CaSn2O3 (P4/nmm)

This crystal was derived from PbSn2O3 (P4/nmm; itself made from SnO by substitution) by replacing Pb by Ca.

We optimised the atoms and lattice with plane-wave rev-vdW-DF2 in VASP, keeping the symmetry. We then ran LDA (GPAW) on the result.

Computing times, on virtual CPUs of a shared server
Method | k-points | One run
rev-vdW-DF2 (VASP) | 9×9×2 | not given
LDA (GPAW) | 9×9×2 | 6 min on 4 CPUs
One run is the wall time to compute the 12-atom cell from scratch, at fixed geometry with those k-points, plus any analysis of its bands, orbitals and charges, which differs between methods.

The cell's proportions changed by 22% as it relaxed. A machine-learned potential finds that this structure, once disturbed, distorts and gains at least 109 meV per atom.

Property | Method and value
Band gap (eV) | rev-vdW-DF2 gives 1.41, LDA gives 1.29
Formation energy (eV/atom) | rev-vdW-DF2 gives −1.883
Volume per atom (Å³) | rev-vdW-DF2 gives 16.91

In rev-vdW-DF2 the gap is indirect; the valence edge is mainly O p and Sn s; the conduction edge is mainly Sn p and Sn s.

At 0 K, local-orbital LDA in the program SIESTA finds no imaginary vibration at the zone centre.

Tetragonal, P4/nmm (No. 129, origin choice 1), with a = 4.021 Å, c = 12.550 Å
O 4f (0, 0, 0.3741), 2a (0, 0, 0)
Sn 2c (1/2, 0, 0.2844), 2c (0, 1/2, 0.0876)
Ca 2c (0, 1/2, 0.4460)